Relaxed structures: Ta2AgAl5

In Ta2AgAl5, one Al atom in 20 (next to 2 Ag, 6 Al and 4 Ta) was replaced by Ga or Hg. All runs used one cell of 32 atoms, in which the atoms and the lattice relaxed.

Ta2AgAl5 (P4/mmm), relaxed in PBEsol (VASP):
{"group": "P4/mmm", "cell": {"a": 3.884, "c": 8.559}, "sites": [["Ag", "1b", 0, 0, 0.5], ["Al", "1c", 0.5, 0.5, 0], ["Al", "4i", 0, 0.5, 0.2541], ["Ta", "1a", 0, 0, 0], ["Ta", "1d", 0.5, 0.5, 0.5]]}

Ta2AgAl5 (P4/mmm), relaxed in SCAN (VASP):
{"group": "P4/mmm", "cell": {"a": 3.884, "c": 8.501}, "sites": [["Ag", "1b", 0, 0, 0.5], ["Al", "1c", 0.5, 0.5, 0], ["Al", "4i", 0, 0.5, 0.2555], ["Ta", "1a", 0, 0, 0], ["Ta", "1d", 0.5, 0.5, 0.5]]}

Ga substituting for Al (next to 2 Ag, 6 Al and 4 Ta) in Ta2AgAl5 (P4/mmm), 1 in 20, relaxed in PBEsol (VASP) (doubtful: the cells may differ in a second way, such as a distortion that only some of them made, so their differences needn't come from the stated change):
32
Lattice="0 7.7726 0 -7.7463 0 0 3.8731 3.8863 8.5745" pbc="T T T"
Al -3.873 1.943 2.161
Ga 0 1.943 2.154
Al -5.822 3.886 2.164
Al -1.924 3.886 2.164
Al -3.873 5.829 2.152
Al 0 5.829 2.173
Al -5.822 7.773 2.164
Al -1.924 7.773 2.164
Ta -1.881 1.943 4.227
Ta 1.881 1.943 4.227
Ta -5.776 5.829 4.24
Ta -1.971 5.829 4.24
Ag -3.873 3.838 4.354
Ag -3.873 7.821 4.354
Ag 0 3.94 4.478
Ag 0 7.719 4.478
Al -1.953 3.881 6.386
Al 1.953 3.881 6.386
Al -3.873 5.829 6.377
Al 0 5.829 6.412
Al -1.953 7.778 6.386
Al 1.953 7.778 6.386
Al -3.873 9.716 6.375
Al 0 9.716 6.4
Ta -3.873 3.885 8.556
Ta 0 3.886 8.562
Al -1.937 5.829 8.558
Al 1.937 5.829 8.558
Ta -3.873 7.774 8.556
Ta 0 7.773 8.562
Al -1.941 9.716 8.568
Al 1.941 9.716 8.568

Hg substituting for Al (next to 2 Ag, 6 Al and 4 Ta) in Ta2AgAl5 (P4/mmm), 1 in 20, relaxed in PBEsol (VASP):
32
Lattice="0 7.8016 0 -7.7743 0 0 3.8872 3.9008 8.5976" pbc="T T T"
Al -3.887 1.95 2.161
Hg 0 1.95 2.166
Al -5.792 3.923 2.186
Al -1.982 3.923 2.186
Al -3.887 5.851 2.179
Al 0 5.851 2.164
Al -5.792 7.779 2.186
Al -1.982 7.779 2.186
Ta -5.741 1.95 4.298
Ta -2.034 1.95 4.298
Ta -1.895 5.851 4.275
Ta 1.895 5.851 4.275
Ag 0 3.836 4.373
Ag -3.887 3.974 4.376
Ag -3.887 7.729 4.376
Ag 0 7.866 4.373
Al -1.942 3.894 6.404
Al 1.941 3.894 6.404
Al -3.887 5.851 6.404
Al 0 5.851 6.397
Al -1.942 7.808 6.404
Al 1.941 7.808 6.404
Al -3.887 9.752 6.429
Al 0 9.752 6.416
Ta 0 3.904 8.592
Al -1.939 5.851 8.571
Al 1.939 5.851 8.571
Ta -3.887 7.831 8.559
Ta 0 7.799 8.592
Al -1.938 9.752 8.594
Al 1.938 9.752 8.594
Ta -3.887 11.673 8.559

Hg substituting for Al (next to 2 Ag, 6 Al and 4 Ta) in Ta2AgAl5 (P4/mmm), 1 in 20, relaxed in SCAN (VASP):
32
Lattice="0 7.7943 0 -7.7503 0 0 3.8752 3.8971 8.5746" pbc="T T T"
Hg 0 1.949 2.129
Al -3.875 1.949 2.157
Al -5.783 3.913 2.175
Al -1.967 3.913 2.175
Al -3.875 5.846 2.172
Al 0 5.846 2.153
Al -5.783 7.779 2.175
Al -1.967 7.779 2.175
Ta -5.829 5.846 4.226
Ta -1.921 5.846 4.226
Ta -5.76 1.949 4.25
Ta -1.991 1.949 4.25
Ag -3.875 3.93 4.464
Ag 0 3.87 4.453
Ag -3.875 7.761 4.464
Ag 0 7.822 4.453
Al -1.933 3.891 6.373
Al 1.933 3.891 6.373
Al -3.875 5.846 6.376
Al 0 5.846 6.36
Al -1.933 7.801 6.373
Al 1.933 7.801 6.373
Al -3.875 9.743 6.391
Al 0 9.743 6.388
Al -1.94 5.846 8.55
Al 1.94 5.846 8.55
Ta -3.875 7.832 8.521
Ta -3.875 11.654 8.521
Ta 0 3.902 8.559
Ta 0 7.789 8.559
Al -1.93 9.743 8.562
Al 1.93 9.743 8.562
